Relaxed structures: YVO4

The amount of Ir in YVO4 was varied, by putting it in place of one V atom in cells of 48 and 24 atoms. In each cell the atoms and the lattice relaxed.

Ir substituting for V in YVO4 (I41/a), 12.5% Ir, relaxed in HSE06:
48
Lattice="5.0344 4.9682 0.0564 -5.0958 5.0296 0.0237 0.0667 -4.9105 11.1627" pbc="T T T"
Y 0.015 0.035 0.008
V -2.521 2.549 0.019
V 2.538 2.514 0.044
O -1.24 1.827 0.903
O 1.262 3.246 0.918
O -1.287 6.821 0.963
O 1.227 8.23 0.96
O 1.267 0.739 1.914
O -1.272 4.324 1.932
O 3.797 4.285 1.96
O 1.231 5.725 1.961
Y 0.004 2.537 2.797
V -2.547 5.041 2.808
V 2.514 5.009 2.833
Y -0.03 7.511 2.833
O -1.813 1.305 3.674
O -3.267 3.767 3.697
O -1.822 6.287 3.735
O 1.795 3.756 3.761
O -0.688 -1.261 4.655
O 0.736 1.281 4.688
O -0.752 3.749 4.751
O 0.709 6.197 4.79
V 0.008 0.011 5.563
Y -2.585 2.541 5.586
Y 2.557 2.498 5.593
V -0.07 4.989 5.685
O -1.295 0.751 6.416
O 1.253 -0.721 6.454
O -1.347 5.719 6.508
O 1.061 4.116 6.734
O 1.394 1.663 7.449
O -3.861 1.787 7.448
O -1.26 -1.726 7.471
O -1.527 3.176 7.56
Ir 0.171 2.788 8.165
V 0.021 -2.451 8.342
Y -2.346 0.253 8.428
Y 2.531 -0.002 8.452
O 0.772 -1.215 9.261
O 4.352 1.268 9.312
O -0.616 1.364 9.277
O 0.861 3.961 9.346
O -1.733 -1.095 10.29
O 3.335 -1.126 10.332
O 1.888 1.337 10.339
O -3.209 1.377 10.323
Y 0.044 0.177 11.136

Ir substituting for V in YVO4 (I41/a), 12.5% Ir, relaxed in PBEsol:
48
Lattice="5.0232 4.9515 0.0498 -5.091 5.0192 0.0218 0.0649 -4.9061 11.0853" pbc="T T T"
Y 0.016 0.036 0.011
V -2.522 2.542 0.019
V 2.535 2.499 0.044
O -1.23 1.808 0.906
O 1.251 3.251 0.921
O -1.284 6.778 0.969
O 1.212 8.224 0.962
O 1.255 0.755 1.886
O -1.261 4.296 1.899
O 3.8 4.253 1.927
O 1.219 5.723 1.919
Y 0.004 2.533 2.778
V -2.544 5.031 2.778
V 2.51 4.995 2.801
Y -0.03 7.487 2.809
O -1.796 1.314 3.656
O 1.779 3.743 3.745
O -3.275 3.758 3.681
O -1.81 6.277 3.72
O -0.695 -1.264 4.608
O 0.751 1.284 4.644
O -0.759 3.731 4.705
O 0.716 6.196 4.72
V 0.011 0.008 5.528
Y -2.58 2.537 5.54
Y 2.548 2.493 5.551
V -0.067 4.986 5.641
O 1.26 -0.739 6.435
O -1.302 0.765 6.373
O -1.364 5.71 6.473
O 1.061 4.091 6.694
O -1.281 -1.704 7.402
O 1.389 1.638 7.389
O -3.869 1.755 7.363
O -1.562 3.146 7.519
Ir 0.158 2.771 8.106
V 0.011 -2.452 8.273
Y 2.524 -0.017 8.392
Y -2.358 0.249 8.357
O 0.776 -1.223 9.211
O 4.327 1.244 9.249
O -0.629 1.352 9.222
O 0.87 3.94 9.296
O -1.729 -1.093 10.195
O 3.345 -1.131 10.25
O 1.868 1.307 10.248
O -3.223 1.355 10.231
Y 0.042 0.155 11.059

Ir substituting for V in YVO4 (I41/a), 12.5% Ir, relaxed in r2SCAN:
48
Lattice="5.0468 4.9801 0.0515 -5.1078 5.0411 0.022 0.0632 -4.9293 11.1553" pbc="T T T"
Y 0.016 0.036 0.01
V 2.546 2.516 0.041
V -2.529 2.553 0.017
O -1.241 1.821 0.907
O 1.264 3.263 0.921
O -1.288 6.821 0.966
O 1.228 8.26 0.963
O 1.267 0.753 1.903
O -1.269 4.323 1.919
O 3.811 4.283 1.946
O 1.233 5.747 1.942
Y 0.005 2.544 2.796
V 2.523 5.021 2.823
V -2.552 5.054 2.801
Y -0.027 7.526 2.828
O -1.806 1.312 3.676
O -3.282 3.777 3.699
O -1.818 6.303 3.737
O 1.792 3.765 3.763
O -0.696 -1.266 4.644
O 0.75 1.286 4.677
O -0.758 3.753 4.739
O 0.719 6.221 4.762
V 0.011 0.01 5.561
Y -2.59 2.546 5.577
Y 2.561 2.508 5.588
V -0.065 5.006 5.675
O -1.301 0.761 6.412
O 1.259 -0.736 6.465
O -1.355 5.736 6.51
O 1.072 4.124 6.726
O 1.39 1.655 7.436
O -3.881 1.773 7.424
O -1.278 -1.721 7.459
O -1.551 3.171 7.56
Ir 0.16 2.783 8.166
V 0.014 -2.462 8.332
Y 2.535 -0.008 8.442
Y -2.367 0.242 8.411
O 0.778 -1.227 9.263
O 4.351 1.261 9.307
O -0.63 1.355 9.274
O 0.871 3.961 9.35
O -1.735 -1.104 10.27
O 3.353 -1.138 10.316
O 1.879 1.326 10.318
O -3.229 1.368 10.302
Y 0.044 0.158 11.13

Ir substituting for V in YVO4 (I41/a), 25% Ir, spin-polarized, relaxed in HSE06:
24
Lattice="-2.3905 2.526 5.535 -2.3905 2.526 -5.535 -5.0734 -5.3465 0" pbc="T T T"
Y -7.465 -2.809 -5.486
O -6.188 -2.016 -3.638
O -3.599 1.763 -3.627
V -5 -2.747 -2.666
Ir -4.854 2.452 -2.359
O -5.67 0.822 -1.963
O -5.835 -4.006 -1.826
O -4.165 -1.487 -1.826
O -3.39 1.433 -1.034
O -6.709 -1.483 -0.852
V -7.472 -2.774 -0.079
Y -4.926 -0.159 0.049
O -6.278 -3.538 0.817
O -3.723 -1.956 0.817
O -6.095 1.644 0.889
O -3.613 3.261 0.889
O -6.203 -0.952 1.897
O -3.719 0.616 1.908
Y -5 -2.747 2.708
Y -4.854 2.452 2.706
O -1.648 1.557 3.572
O -3.928 0.946 4.501
O -5.682 -1.485 4.683
V -4.919 -0.193 5.456

Ir substituting for V in YVO4 (I41/a), 25% Ir, spin-polarized, relaxed in PBEsol:
24
Lattice="-2.372 2.5149 5.4876 -2.372 2.5149 -5.4876 -5.0808 -5.367 0" pbc="T T T"
Y -7.449 -2.851 -5.438
O -6.172 -2.041 -3.61
O -3.575 1.742 -3.617
V -4.997 -2.768 -2.605
Ir -4.828 2.431 -2.33
O -5.656 0.788 -1.949
O -5.876 -4.044 -1.781
O -4.118 -1.492 -1.781
O -3.395 1.411 -1.037
O -6.663 -1.503 -0.869
V -7.44 -2.817 -0.099
Y -4.916 -0.17 0.05
O -6.252 -3.575 0.834
O -3.742 -1.961 0.834
O -6.078 1.622 0.886
O -3.579 3.239 0.886
O -6.193 -0.979 1.878
O -3.71 0.604 1.87
Y -4.997 -2.768 2.683
Y -4.828 2.431 2.686
O -1.629 1.558 3.539
O -3.89 0.935 4.451
O -5.703 -1.518 4.618
V -4.925 -0.203 5.389

Ir substituting for V in YVO4 (I41/a), 25% Ir, spin-polarized, relaxed in r2SCAN:
24
Lattice="-2.3958 2.5315 5.5309 -2.3958 2.5315 -5.5309 -5.0902 -5.3633 0" pbc="T T T"
Y -7.484 -2.821 -5.482
O -6.204 -2.021 -3.643
O -3.606 1.761 -3.635
V -5.016 -2.757 -2.655
Ir -4.866 2.456 -2.359
O -5.685 0.814 -1.963
O -5.869 -4.026 -1.813
O -4.162 -1.487 -1.813
O -3.397 1.423 -1.033
O -6.717 -1.489 -0.867
V -7.487 -2.793 -0.081
Y -4.942 -0.161 0.048
O -6.285 -3.557 0.832
O -3.746 -1.957 0.832
O -6.111 1.646 0.893
O -3.621 3.267 0.893
O -6.223 -0.961 1.888
O -3.731 0.621 1.895
Y -5.016 -2.757 2.703
Y -4.866 2.456 2.711
O -1.652 1.567 3.568
O -3.939 0.959 4.498
O -5.709 -1.492 4.664
V -4.94 -0.189 5.45
